Mg6CdO7 (R-3m)

This crystal was built from Mg6ZnO7 (R-3m; itself made from MgO by substitution) by replacing Zn by Cd.

The DFT code relaxed the cell in PBEsol, with the DFT code's soft PAW datasets, plane waves to 420 eV, Gaussian smearing of 0.1 eV. A copy was also relaxed with the machine-learned potential MACE-MPA-0.

Computing times, on virtual CPUs of a shared Intel Xeon (Granite Rapids) server
Method | k-points | One run
PBEsol | 11×11×11 | 2 min on 2 CPUs
MACE-MPA-0 | n/a | under 1 s on 1 CPU
One run is the wall time to compute the 14-atom cell from scratch, at fixed geometry with those k-points, plus any analysis of its bands, orbitals and charges, which differs between methods.

data_Mg6CdO7
_symmetry_space_group_name_H-M 'R-3m'
_symmetry_Int_Tables_number 166
_cell_length_a 3.022
_cell_length_b 3.022
_cell_length_c 52.4
_cell_angle_alpha 90
_cell_angle_beta 90
_cell_angle_gamma 120
loop_
_atom_site_label
_atom_site_fract_x
_atom_site_fract_y
_atom_site_fract_z
O1 0 0 0.2871
O2 0 0 0.4257
O3 0 0 0.1377
O4 0 0 0
Mg1 0 0 0.3564
Mg2 0 0 0.0693
Mg3 0 0 0.2178
Cd1 0 0 0.5

Mg has 6 O at 2.09 to 2.13 Å; Cd has 6 O at 2.31 Å.

At 0 K, MACE-MPA-0 finds no imaginary vibration in a supercell of 56 atoms.

Property | PBEsol | MACE-MPA-0
Band gap (eV) | 2.56 | n/a
Formation energy (eV/atom) | −2.501 | −2.570
Volume per atom (Å³) | 9.87 | 10.19
Bulk modulus (GPa) | n/a | 146
Harmonic-mean electron mass (m_e) | 0.530 | n/a

In PBEsol the gap is direct; the valence edge is mainly O p; the conduction edge is mainly Cd s, O p and O s.